Crystal record: In4Ga3N2As5 (R3m)

This crystal was derived from In4Ga3P2As5 (R3m; itself made from InAs by substitution) by replacing P by N.

The geometry is from r2SCAN (500 eV cutoff) under symmetry constraints. Values from PBEsol and the machine-learned potential PET-OMAD-S follow a separate relaxation.

Computing times, on virtual CPUs of a shared AMD EPYC server
Method | k-points | One run
r2SCAN | 9×9×9 | 3 min on 4 CPUs
PBEsol | 9×9×9 | 3 min on 2 CPUs
PET-OMAD-S | n/a | under 1 s on 1 CPU
One run is the wall time to compute the 14-atom cell from scratch, at fixed geometry with those k-points, plus any analysis of its bands, orbitals and charges, which differs between methods.

A machine-learned potential finds that this structure, once disturbed, distorts and gains at least 133 meV per atom. The density of states is a broadened average over interpolated bands, and can be 20% or more from the value at the Fermi level itself.

The crystal is trigonal (R3m). Its primitive cell in POSCAR format:
In4Ga3N2As5
1.0
-1.9881 3.4436 0
1.9881 3.4436 0
-1.9881 -1.1478 -23.0882
N Ga As In
2 3 5 4
Direct
0.9956 0.0089 0.0133
0.5729 0.8542 0.2813
0.322 0.3561 0.0341
0.8996 0.2009 0.3013
0.4652 0.0696 0.6044
0.287 0.4261 0.1391
0.8643 0.2714 0.407
0.1439 0.7122 0.5682
0.43 0.1399 0.7099
0.7099 0.5803 0.8704
0.604 0.792 0.188
0.1819 0.6361 0.4542
0.7472 0.5055 0.7583
0.0265 0.947 0.9204

At 0 K, PBEsol finds it unstable against strain.

Method | Formation energy (eV/atom) | Volume per atom (Å³) | Density of states within 0.4 eV of E_F (states/eV per atom) | Highest phonon at Γ (cm⁻¹)
r2SCAN | −0.021 | 22.58 | 0.12 | n/a
PBEsol | 0.092 | 22.32 | 0.16 | 512
PET-OMAD-S | 0.080 | 22.36 | n/a | 515

It has no band gap in r2SCAN.